Relaxed structures from a DFT study of P on Ga's site in GaAs (F-43m)

They can include metastable forms and reference structures, such as a clean host or a free molecule. Learned potentials proposed many of the starting structures, and made any amorphous part.

A periodic cell (As27Ga26P, charge +2), relaxed in DD-RSH-CAM:
54
Lattice="-8.502 0 8.502 0 8.502 8.502 -8.502 8.502 0" pbc="T T T"
Ga -2.849 2.852 0.052
Ga -5.656 5.655 0.063
Ga -2.84 0.056 2.842
Ga -5.659 2.829 2.841
Ga -0.053 2.851 2.849
Ga -8.44 5.655 2.849
Ga -2.839 5.651 2.842
Ga -5.649 8.44 2.854
As -4.248 4.24 4.253
As -7.08 7.083 4.276
As -9.909 9.914 4.269
Ga -2.855 8.444 5.647
Ga -5.661 0.058 5.661
Ga -2.837 2.829 5.665
Ga -8.448 2.851 5.653
Ga -11.334 5.687 5.67
Ga -5.658 5.651 5.664
Ga -0.061 5.656 5.655
Ga -8.498 8.499 5.686
Ga -5.681 11.336 5.678
As -7.089 4.268 7.09
As -9.918 7.088 7.086
As -4.27 7.086 7.083
As -12.735 9.915 7.095
As -7.084 9.92 7.086
As -9.917 12.731 7.088
Ga -5.656 2.848 8.449
Ga -2.845 5.657 8.443
P -8.5 0.013 8.499
Ga -8.502 5.687 8.502
Ga -11.319 8.499 8.506
Ga -5.684 8.501 8.499
Ga -8.501 11.32 8.503
As -9.914 4.268 9.914
As -12.73 7.083 9.924
As -7.085 7.089 9.918
As -15.622 9.877 9.887
As -9.919 9.921 9.919
As -4.265 9.915 9.911
As -7.083 12.729 9.922
As -12.749 12.763 9.929
As -9.866 15.631 9.872
Ga -5.67 5.686 11.332
Ga -8.505 8.501 11.318
Ga -11.327 11.336 11.322
As -9.921 7.086 12.732
As -7.093 9.916 12.736
As -9.933 12.764 12.747
As -12.755 9.944 12.751
As -15.574 12.765 12.758
As -12.754 15.594 12.754
As -9.885 9.879 15.622
As -12.76 12.766 15.574
As -15.634 15.628 15.636

A periodic cell (As27Ga26P), relaxed in DD-RSH-CAM:
54
Lattice="-8.502 0 8.502 0 8.502 8.502 -8.502 8.502 0" pbc="T T T"
Ga -2.781 2.786 0.058
Ga -0.024 2.831 2.83
Ga -5.698 2.916 2.806
Ga -2.924 0.037 2.919
As -4.253 4.288 4.247
As -7.109 7.105 4.245
As -9.938 9.95 4.274
Ga -5.58 0.043 5.583
Ga -8.447 2.788 5.721
Ga -2.812 2.908 5.686
Ga -11.316 5.636 5.687
Ga -5.674 5.702 5.659
Ga -8.509 8.529 5.674
Ga -2.776 8.463 5.728
As -7.076 4.281 7.089
As -9.92 7.096 7.083
As -4.256 7.088 7.111
As -7.086 9.944 7.092
As -12.724 9.952 7.067
As -9.898 12.831 7.107
Ga -5.668 2.836 8.473
Ga -8.499 5.691 8.505
Ga -11.326 8.53 8.496
Ga -5.674 8.523 8.51
Ga -8.502 11.373 8.502
Ga -11.358 14.187 8.558
P -8.425 16.847 8.576
As -9.913 4.279 9.929
As -12.754 7.105 9.897
As -7.075 7.092 9.93
As -15.634 9.925 9.861
As -9.91 9.945 9.92
As -4.282 9.949 9.945
As -12.765 12.716 9.933
As -7.112 12.844 9.892
As -10.08 15.644 10.041
Ga -11.341 5.702 11.332
Ga -14.183 8.503 11.32
Ga -8.493 8.523 11.332
Ga -14.175 14.15 11.335
Ga -8.568 14.204 11.347
Ga -11.329 11.328 11.365
As -7.06 9.948 12.725
As -15.576 12.715 12.745
As -9.891 7.088 12.752
As -12.721 9.881 12.785
As -9.888 12.706 12.802
As -12.745 15.536 12.764
Ga -14.141 11.327 14.177
Ga -16.946 14.19 14.155
As -15.457 15.648 15.436
As -12.702 12.704 15.618
As -9.781 9.815 15.726
Ga -14.152 14.201 16.943

A periodic cell (As27Ga26P, charge -1, net moment 1 μB), relaxed in DD-RSH-CAM:
54
Lattice="-8.502 0 8.502 0 8.502 8.502 -8.502 8.502 0" pbc="T T T"
P -7.904 7.829 0.586
Ga -0.053 2.835 2.789
Ga -5.703 2.904 2.8
Ga -8.549 5.696 2.857
As -4.264 4.299 4.237
As -7.1 7.127 4.243
As -9.953 9.948 4.25
Ga -2.832 2.903 5.665
Ga -5.682 5.715 5.666
Ga -8.517 8.534 5.663
As -7.12 4.27 7.042
As -9.937 7.105 7.067
As -4.248 7.142 7.067
As -12.747 9.954 7.052
As -7.096 9.958 7.074
As -9.917 12.826 7.09
Ga -5.708 2.843 8.444
Ga -14.137 5.687 8.461
Ga -8.516 5.68 8.486
Ga -2.869 5.72 8.515
Ga -11.339 8.535 8.489
Ga -5.677 8.535 8.497
Ga -8.509 11.379 8.495
As -9.957 4.268 9.884
As -12.754 7.123 9.906
As -7.107 7.114 9.9
As -15.592 9.902 9.902
As -9.929 9.96 9.91
As -4.275 9.994 9.887
As -12.792 12.747 9.896
As -7.114 12.835 9.891
As -10.025 15.618 10.02
Ga -11.332 5.712 11.325
Ga -5.703 5.673 11.305
Ga -8.508 8.537 11.332
Ga -2.927 8.564 11.347
Ga -11.354 11.368 11.346
Ga -14.145 8.546 11.357
As -7.118 9.998 12.733
As -15.614 12.745 12.718
As -12.789 15.592 12.724
As -9.934 7.141 12.76
As -12.715 9.928 12.791
As -9.916 12.739 12.786
Ga -8.489 5.721 14.145
Ga -5.655 8.573 14.082
Ga -11.357 14.175 14.149
Ga -14.161 11.367 14.154
Ga -11.229 8.624 14.279
Ga -8.61 11.263 14.256
As -15.471 15.615 15.491
As -12.714 12.733 15.591
As -9.685 9.738 15.823
Ga -11.249 11.258 16.902

A periodic cell (As27Ga26P, charge -2), relaxed in DD-RSH-CAM:
54
Lattice="-8.502 0 8.502 0 8.502 8.502 -8.502 8.502 0" pbc="T T T"
Ga -2.736 2.756 0.056
Ga -5.701 2.952 2.81
Ga -8.591 5.733 2.857
Ga -2.9 0.096 2.975
As -7.093 7.131 4.23
As -4.237 4.3 4.264
As -9.882 10.017 4.272
Ga -14.017 8.571 5.601
Ga -11.292 5.62 5.703
Ga -5.697 5.7 5.67
Ga -8.506 8.535 5.669
Ga -2.821 8.499 5.685
Ga -11.282 11.424 5.719
Ga -8.442 2.738 5.778
As -7.044 4.238 7.122
As -9.896 7.094 7.103
As -4.269 7.099 7.094
As -12.727 10.009 7.113
As -7.081 9.955 7.1
As -9.882 12.879 7.117
P -0.419 7.738 8.129
Ga -14.145 5.742 8.409
Ga -8.486 5.655 8.518
Ga -11.33 8.535 8.495
Ga -5.666 8.527 8.518
Ga -8.503 11.396 8.501
Ga -2.86 5.716 8.557
Ga -14.251 11.252 8.643
As -15.83 9.735 9.668
As -12.766 7.132 9.911
As -7.066 7.09 9.94
As -9.902 9.954 9.923
As -12.773 12.718 9.913
As -7.113 12.884 9.886
As -9.883 4.242 9.963
As -4.28 9.968 9.963
As -10.166 15.632 10.092
Ga -14.282 8.617 11.219
Ga -16.855 11.262 11.248
Ga -11.33 5.707 11.314
Ga -8.484 8.53 11.343
Ga -11.347 11.344 11.366
Ga -14.143 14.146 11.354
As -9.904 7.103 12.745
As -12.768 9.879 12.739
As -7.032 9.956 12.735
As -15.586 12.729 12.736
As -9.865 12.678 12.823
As -12.7 15.552 12.783
Ga -8.431 5.729 14.158
Ga -14.139 11.346 14.158
As -15.423 15.662 15.374
As -12.686 12.689 15.634
As -9.831 9.729 15.693

A periodic cell (As27Ga26P, charge -4), relaxed in DD-RSH-CAM:
54
Lattice="-8.502 0 8.502 0 8.502 8.502 -8.502 8.502 0" pbc="T T T"
Ga -2.95 0.216 2.862
Ga -8.597 5.72 2.892
As -4.26 4.315 4.239
As -7.087 7.152 4.228
As -9.899 10.047 4.232
Ga -5.611 0.137 5.534
Ga -8.513 8.573 5.644
Ga -2.796 2.933 5.706
Ga -5.693 5.719 5.683
As -7.113 4.251 7.074
As -9.921 7.139 7.075
As -4.246 7.134 7.091
As -12.77 10.022 7.078
As -7.085 9.992 7.084
As -9.9 12.894 7.093
Ga -14.131 5.743 8.387
Ga -8.491 5.697 8.505
Ga -11.356 8.572 8.485
Ga -5.637 8.578 8.519
Ga -8.511 11.432 8.497
P -8.619 15.661 8.502
Ga -5.802 2.793 8.595
Ga -2.886 5.7 8.562
As -15.815 9.743 9.692
As -4.239 10.126 9.824
As -9.925 4.264 9.891
As -12.77 7.149 9.912
As -7.075 7.148 9.925
As -9.913 9.98 9.92
As -12.801 12.697 9.912
As -7.135 12.945 9.865
As -10.258 15.53 10.215
Ga -8.387 2.823 11.199
Ga -11.316 5.728 11.315
Ga -5.648 5.684 11.328
Ga -14.234 8.656 11.264
Ga -5.748 11.464 11.268
Ga -8.478 8.575 11.374
Ga -11.343 11.371 11.407
As -15.564 12.723 12.711
As -12.725 15.657 12.719
As -9.906 7.134 12.77
As -12.665 9.853 12.837
As -7.158 10.096 12.788
As -9.852 12.697 12.855
Ga -8.407 5.725 14.132
Ga -11.336 14.172 14.145
Ga -14.087 11.375 14.16
Ga -11.096 8.612 14.415
Ga -8.754 11.159 14.507
As -15.378 15.629 15.346
As -12.652 12.728 15.637
As -9.385 9.278 16.162
Ga -11.005 11.183 16.743

A periodic cell (As27Ga26P, charge -3, net moment 1 μB), relaxed in DD-RSH-CAM:
54
Lattice="-8.502 0 8.502 0 8.502 8.502 -8.502 8.502 0" pbc="T T T"
Ga -5.739 2.977 2.763
Ga -2.957 0.146 2.903
Ga -8.586 5.727 2.879
As -4.256 4.304 4.246
As -7.076 7.14 4.235
As -9.91 10.002 4.241
Ga -5.581 0.101 5.536
Ga -2.806 2.903 5.694
Ga -11.319 5.646 5.671
Ga -5.676 5.719 5.683
Ga -8.511 8.546 5.651
As -7.07 4.245 7.091
As -9.913 7.112 7.085
As -4.238 7.127 7.102
As -12.759 9.99 7.078
As -7.084 9.966 7.085
As -9.909 12.847 7.087
P -8.79 15.649 8.273
Ga -14.142 5.747 8.408
Ga -8.493 5.667 8.503
Ga -11.348 8.546 8.488
Ga -5.66 8.545 8.514
Ga -8.514 11.402 8.489
Ga -2.865 5.696 8.555
Ga -14.301 11.23 8.597
As -15.83 9.668 9.677
As -9.908 4.254 9.93
As -12.762 7.138 9.922
As -7.076 7.107 9.928
As -9.913 9.961 9.918
As -4.28 10.05 9.889
As -12.801 12.682 9.893
As -7.146 12.924 9.856
As -10.181 15.582 10.158
Ga -16.897 11.249 11.203
Ga -11.318 5.722 11.33
Ga -8.484 8.547 11.35
Ga -14.242 8.64 11.256
Ga -14.157 14.142 11.328
Ga -11.353 11.349 11.379
As -7.095 10.037 12.732
As -15.593 12.702 12.704
As -12.728 15.59 12.739
As -9.895 7.125 12.768
As -12.704 9.862 12.801
As -9.875 12.694 12.823
Ga -14.121 11.355 14.149
Ga -16.929 14.21 14.146
Ga -11.181 8.582 14.324
Ga -8.581 11.227 14.337
As -15.395 15.639 15.37
As -12.69 12.72 15.621
As -9.606 9.617 15.919
Ga -11.176 11.252 16.91

A periodic cell (As27Ga26P, charge +1, net moment 1 μB), relaxed in HSE06:
54
Lattice="-8.502 0 8.502 0 8.502 8.502 -8.502 8.502 0" pbc="T T T"
Ga -5.662 5.66 0.016
Ga -2.84 2.818 0.061
Ga -0.051 2.828 2.847
Ga -5.686 2.859 2.829
Ga -2.848 5.653 2.839
Ga -5.675 8.452 2.842
Ga -2.891 0.022 2.885
Ga -8.508 5.661 2.856
As -4.261 4.252 4.258
As -7.1 7.078 4.269
As -9.935 9.914 4.277
Ga -5.634 0.028 5.629
Ga -8.458 2.818 5.678
Ga -2.834 2.853 5.679
Ga -11.335 5.653 5.685
Ga -5.678 5.656 5.669
Ga -0.022 5.658 5.657
Ga -2.835 8.44 5.683
Ga -8.509 8.499 5.684
Ga -5.674 11.317 5.678
As -7.098 4.257 7.099
As -9.929 7.085 7.091
As -4.277 7.074 7.097
As -12.738 9.918 7.083
As -7.095 9.916 7.093
As -9.916 12.76 7.106
Ga -5.67 2.828 8.464
Ga -8.511 5.679 8.508
Ga -2.863 5.656 8.5
Ga -11.335 8.5 8.51
Ga -5.688 8.499 8.507
Ga -8.512 11.323 8.509
P -8.491 16.958 8.523
As -9.918 4.257 9.921
As -12.748 7.08 9.921
As -7.094 7.084 9.927
As -15.635 9.889 9.882
As -9.928 9.917 9.927
As -4.284 9.915 9.936
As -12.767 12.729 9.934
As -7.111 12.765 9.912
As -9.993 15.608 9.975
Ga -5.687 5.656 11.333
Ga -8.514 8.5 11.333
Ga -11.343 11.318 11.347
As -9.925 7.073 12.742
As -7.083 9.918 12.734
As -12.753 9.9 12.768
As -15.588 12.732 12.759
As -9.928 12.725 12.773
As -12.764 15.548 12.764
As -15.547 15.613 15.536
As -12.751 12.727 15.593
As -9.862 9.859 15.66

A periodic cell (As27Ga26P, charge +1, net moment 1 μB), relaxed in DD-RSH-CAM:
54
Lattice="-8.502 0 8.502 0 8.502 8.502 -8.502 8.502 0" pbc="T T T"
Ga -2.822 2.816 0.045
Ga -0.037 2.826 2.83
Ga -5.674 2.858 2.816
Ga -8.489 5.662 2.838
Ga -2.835 5.655 2.826
Ga -5.661 8.454 2.825
Ga -2.873 0.029 2.867
As -4.244 4.247 4.242
As -7.083 7.078 4.254
As -9.918 9.916 4.266
Ga -5.618 0.025 5.613
Ga -8.443 2.817 5.663
Ga -2.82 2.852 5.668
Ga -11.32 5.653 5.668
Ga -5.661 5.653 5.652
Ga -2.817 8.442 5.669
Ga -8.492 8.499 5.669
Ga -5.657 11.319 5.661
As -7.083 4.259 7.084
As -9.912 7.084 7.075
As -4.263 7.074 7.079
As -12.724 9.914 7.07
As -7.077 9.917 7.075
As -9.898 12.761 7.089
Ga -5.656 2.828 8.449
Ga -14.149 5.66 8.496
Ga -8.496 5.678 8.493
Ga -2.845 5.657 8.48
Ga -11.318 8.498 8.495
Ga -5.673 8.499 8.49
Ga -8.495 11.323 8.492
P -8.479 16.955 8.512
As -9.905 4.259 9.907
As -12.735 7.079 9.904
As -7.078 7.084 9.91
As -15.627 9.885 9.862
As -9.912 9.917 9.91
As -4.272 9.918 9.919
As -12.75 12.732 9.919
As -7.093 12.765 9.893
As -9.967 15.618 9.95
Ga -5.671 5.657 11.318
Ga -8.499 8.498 11.316
Ga -11.327 11.318 11.33
As -9.908 7.073 12.728
As -7.071 9.915 12.719
As -15.572 12.729 12.739
As -12.743 15.549 12.743
As -12.738 9.902 12.752
As -9.913 12.727 12.756
Ga -8.504 5.658 14.143
As -15.536 15.615 15.523
As -12.731 12.724 15.578
As -9.841 9.855 15.651
